Relaxed structures: In3GaSb4

In In3GaSb4, every Sb atom was replaced by P, As or Bi. Each began in the structure of In3GaSb4, and the atoms and the lattice relaxed within its symmetry.

In3GaSb4 (P-4m2), relaxed in vdW-DF2 (VASP):
{"group": "P-4m2", "cell": {"a": 4.764, "c": 13.496}, "sites": [["Ga", "1d", 0, 0, 0.5], ["In", "1a", 0, 0, 0], ["In", "2f", 0.5, 0.5, 0.2572], ["Sb", "2g", 0, 0.5, 0.3861], ["Sb", "2g", 0, 0.5, 0.8713]]}

In3GaSb4 (P-4m2), relaxed in r2SCAN+SOC (our DFT code):
{"group": "P-4m2", "cell": {"a": 4.557, "c": 12.938}, "sites": [["Ga", "1d", 0, 0, 0.5], ["In", "1a", 0, 0, 0], ["In", "2f", 0.5, 0.5, 0.2576], ["Sb", "2g", 0, 0.5, 0.3871], ["Sb", "2g", 0, 0.5, 0.8711]]}

In3GaSb4 (P-4m2), relaxed in HSEsol (our DFT code):
{"group": "P-4m2", "cell": {"a": 4.504, "c": 12.781}, "sites": [["Ga", "1d", 0, 0, 0.5], ["In", "1a", 0, 0, 0], ["In", "2f", 0.5, 0.5, 0.2574], ["Sb", "2g", 0, 0.5, 0.3868], ["Sb", "2g", 0, 0.5, 0.8713]]}

In3GaP4 (P-4m2), relaxed in vdW-DF2 (VASP):
{"group": "P-4m2", "cell": {"a": 4.231, "c": 12.025}, "sites": [["Ga", "1d", 0, 0, 0.5], ["In", "1a", 0, 0, 0], ["In", "2f", 0.5, 0.5, 0.2588], ["P", "2g", 0, 0.5, 0.389], ["P", "2g", 0, 0.5, 0.8706]]}

In3GaP4 (P-4m2), relaxed in HSEsol (our DFT code):
{"group": "P-4m2", "cell": {"a": 4.055, "c": 11.523}, "sites": [["Ga", "1d", 0, 0, 0.5], ["In", "1a", 0, 0, 0], ["In", "2f", 0.5, 0.5, 0.2591], ["P", "2g", 0, 0.5, 0.3894], ["P", "2g", 0, 0.5, 0.8704]]}

In3GaAs4 (P-4m2), relaxed in vdW-DF2 (VASP):
{"group": "P-4m2", "cell": {"a": 4.442, "c": 12.503}, "sites": [["As", "2g", 0, 0.5, 0.3879], ["As", "2g", 0, 0.5, 0.8709], ["Ga", "1d", 0, 0, 0.5], ["In", "1a", 0, 0, 0], ["In", "2f", 0.5, 0.5, 0.2582]]}

In3GaAs4 (P-4m2), relaxed in r2SCAN+SOC (our DFT code):
{"group": "P-4m2", "cell": {"a": 4.243, "c": 12.001}, "sites": [["As", "2g", 0, 0.5, 0.389], ["As", "2g", 0, 0.5, 0.8706], ["Ga", "1d", 0, 0, 0.5], ["In", "1a", 0, 0, 0], ["In", "2f", 0.5, 0.5, 0.2588]]}

In3GaAs4 (P-4m2), relaxed in HSEsol (our DFT code):
{"group": "P-4m2", "cell": {"a": 4.204, "c": 11.879}, "sites": [["As", "2g", 0, 0.5, 0.3886], ["As", "2g", 0, 0.5, 0.8707], ["Ga", "1d", 0, 0, 0.5], ["In", "1a", 0, 0, 0], ["In", "2f", 0.5, 0.5, 0.2585]]}

In3GaAs4 (P-4m2), relaxed in LDA (CP2K):
{"group": "P-4m2", "cell": {"a": 4.209, "c": 11.868}, "sites": [["As", "2g", 0, 0.5, 0.389], ["As", "2g", 0, 0.5, 0.8706], ["Ga", "1d", 0, 0, 0.5], ["In", "1a", 0, 0, 0], ["In", "2f", 0.5, 0.5, 0.2588]]}

In3GaBi4 (P-4m2), relaxed in r2SCAN (our DFT code):
{"group": "P-4m2", "cell": {"a": 4.706, "c": 13.331}, "sites": [["Bi", "2g", 0, 0.5, 0.3867], ["Bi", "2g", 0, 0.5, 0.8712], ["Ga", "1d", 0, 0, 0.5], ["In", "1a", 0, 0, 0], ["In", "2f", 0.5, 0.5, 0.2574]]}

In3GaBi4 (P-4m2), relaxed in PBEsol (our DFT code):
{"group": "P-4m2", "cell": {"a": 4.684, "c": 13.257}, "sites": [["Bi", "2g", 0, 0.5, 0.3868], ["Bi", "2g", 0, 0.5, 0.8712], ["Ga", "1d", 0, 0, 0.5], ["In", "1a", 0, 0, 0], ["In", "2f", 0.5, 0.5, 0.2576]]}

In3GaBi4 (P-4m2), relaxed in vdW-DF2 (VASP):
{"group": "P-4m2", "cell": {"a": 4.938, "c": 13.954}, "sites": [["Bi", "2g", 0, 0.5, 0.3859], ["Bi", "2g", 0, 0.5, 0.8714], ["Ga", "1d", 0, 0, 0.5], ["In", "1a", 0, 0, 0], ["In", "2f", 0.5, 0.5, 0.2571]]}

In3GaBi4 (P-4m2), relaxed in r2SCAN+SOC (our DFT code):
{"group": "P-4m2", "cell": {"a": 4.724, "c": 13.406}, "sites": [["Bi", "2g", 0, 0.5, 0.3869], ["Bi", "2g", 0, 0.5, 0.8712], ["Ga", "1d", 0, 0, 0.5], ["In", "1a", 0, 0, 0], ["In", "2f", 0.5, 0.5, 0.2576]]}

In3GaBi4 (P-4m2), relaxed in HSE06 (our DFT code):
{"group": "P-4m2", "cell": {"a": 4.701, "c": 13.313}, "sites": [["Bi", "2g", 0, 0.5, 0.3862], ["Bi", "2g", 0, 0.5, 0.8714], ["Ga", "1d", 0, 0, 0.5], ["In", "1a", 0, 0, 0], ["In", "2f", 0.5, 0.5, 0.2571]]}

In3GaBi4 (P-4m2), relaxed in HSEsol (our DFT code):
{"group": "P-4m2", "cell": {"a": 4.644, "c": 13.152}, "sites": [["Bi", "2g", 0, 0.5, 0.3864], ["Bi", "2g", 0, 0.5, 0.8714], ["Ga", "1d", 0, 0, 0.5], ["In", "1a", 0, 0, 0], ["In", "2f", 0.5, 0.5, 0.2572]]}

In3GaBi4 (P-4m2), relaxed in LDA (CP2K):
{"group": "P-4m2", "cell": {"a": 4.627, "c": 13.1}, "sites": [["Bi", "2g", 0, 0.5, 0.3866], ["Bi", "2g", 0, 0.5, 0.8712], ["Ga", "1d", 0, 0, 0.5], ["In", "1a", 0, 0, 0], ["In", "2f", 0.5, 0.5, 0.2574]]}

In3GaAs4 (P-4m2), held on the lattice of In3GaSb4, relaxed in r2SCAN (our DFT code):
{"group": "P-4m2", "cell": {"a": 4.57, "c": 12.883}, "sites": [["As", "2g", 0, 0.5, 0.3864], ["As", "2g", 0, 0.5, 0.8713], ["Ga", "1d", 0, 0, 0.5], ["In", "1a", 0, 0, 0], ["In", "2f", 0.5, 0.5, 0.2572]]}

In3GaAs4 (P-4m2), held on the lattice of In3GaSb4, relaxed in PBEsol (our DFT code):
{"group": "P-4m2", "cell": {"a": 4.554, "c": 12.78}, "sites": [["As", "2g", 0, 0.5, 0.3864], ["As", "2g", 0, 0.5, 0.8714], ["Ga", "1d", 0, 0, 0.5], ["In", "1a", 0, 0, 0], ["In", "2f", 0.5, 0.5, 0.2573]]}

In3GaAs4 (P-4m2), held on the lattice of In3GaSb4, relaxed in vdW-DF2 (VASP):
{"group": "P-4m2", "cell": {"a": 4.786, "c": 13.386}, "sites": [["As", "2g", 0, 0.5, 0.385], ["As", "2g", 0, 0.5, 0.8716], ["Ga", "1d", 0, 0, 0.5], ["In", "1a", 0, 0, 0], ["In", "2f", 0.5, 0.5, 0.2567]]}

In3GaAs4 (P-4m2), held on the lattice of In3GaSb4, relaxed in r2SCAN+SOC (our DFT code):
{"group": "P-4m2", "cell": {"a": 4.571, "c": 12.884}, "sites": [["As", "2g", 0, 0.5, 0.3863], ["As", "2g", 0, 0.5, 0.8714], ["Ga", "1d", 0, 0, 0.5], ["In", "1a", 0, 0, 0], ["In", "2f", 0.5, 0.5, 0.2572]]}

In3GaAs4 (P-4m2), held on the lattice of In3GaSb4, relaxed in HSE06 (our DFT code):
{"group": "P-4m2", "cell": {"a": 4.564, "c": 12.864}, "sites": [["As", "2g", 0, 0.5, 0.3859], ["As", "2g", 0, 0.5, 0.8715], ["Ga", "1d", 0, 0, 0.5], ["In", "1a", 0, 0, 0], ["In", "2f", 0.5, 0.5, 0.2569]]}

In3GaAs4 (P-4m2), held on the lattice of In3GaSb4, relaxed in HSEsol (our DFT code):
{"group": "P-4m2", "cell": {"a": 4.514, "c": 12.722}, "sites": [["As", "2g", 0, 0.5, 0.3861], ["As", "2g", 0, 0.5, 0.8715], ["Ga", "1d", 0, 0, 0.5], ["In", "1a", 0, 0, 0], ["In", "2f", 0.5, 0.5, 0.257]]}

In3GaAs4 (P-4m2), held on the lattice of In3GaSb4, relaxed in LDA (CP2K):
{"group": "P-4m2", "cell": {"a": 4.514, "c": 12.676}, "sites": [["As", "2g", 0, 0.5, 0.3864], ["As", "2g", 0, 0.5, 0.8713], ["Ga", "1d", 0, 0, 0.5], ["In", "1a", 0, 0, 0], ["In", "2f", 0.5, 0.5, 0.2573]]}
